Relaxed structures: HfZrN2

The Zr and Hf atoms of HfZrN2 were arranged in different patterns on the sites that they share. All patterns used one cell of 16 atoms with 8 of these sites, and the atoms and the lattice relaxed.

HfZrN2 (P-6m2), P-6m2 order with 25% unlike pairs, relaxed in PBEsol (VASP):
{"group": "P-6m2", "cell": {"a": 3.142, "c": 21.654}, "sites": [["Hf", "1e", "2/3", "1/3", 0], ["Hf", "1f", "2/3", "1/3", 0.5], ["Hf", "2h", "1/3", "2/3", 0.1241], ["N", "2g", 0, 0, 0.0618], ["N", "2g", 0, 0, 0.1851], ["N", "2g", 0, 0, 0.3119], ["N", "2g", 0, 0, 0.4386], ["Zr", "2h", "1/3", "2/3", 0.375], ["Zr", "2i", "2/3", "1/3", 0.249]]}

HfZrN2 (P-6m2), P-6m2 order with 50% unlike pairs, relaxed in PBEsol (VASP):
{"group": "P-6m2", "cell": {"a": 3.142, "c": 5.413}, "sites": [["Hf", "1d", "1/3", "2/3", 0.5], ["N", "2g", 0, 0, 0.2541], ["Zr", "1e", "2/3", "1/3", 0]]}

HfZrN2 (P3m1), relaxed in PBEsol (VASP):
{"group": "P3m1", "cell": {"a": 3.142, "c": 21.655}, "sites": [["Hf", "1a", 0, 0, 0.0021], ["Hf", "1c", "2/3", "1/3", 0.1262], ["Hf", "1c", "2/3", "1/3", 0.6281], ["Hf", "1c", "2/3", "1/3", 0.8781], ["N", "1b", "1/3", "2/3", 0.0639], ["N", "1b", "1/3", "2/3", 0.1872], ["N", "1b", "1/3", "2/3", 0.3139], ["N", "1b", "1/3", "2/3", 0.4402], ["N", "1b", "1/3", "2/3", 0.5669], ["N", "1b", "1/3", "2/3", 0.6898], ["N", "1b", "1/3", "2/3", 0.8169], ["N", "1b", "1/3", "2/3", 0.9402], ["Zr", "1a", 0, 0, 0.2512], ["Zr", "1a", 0, 0, 0.5031], ["Zr", "1a", 0, 0, 0.7531], ["Zr", "1c", "2/3", "1/3", 0.3771]]}
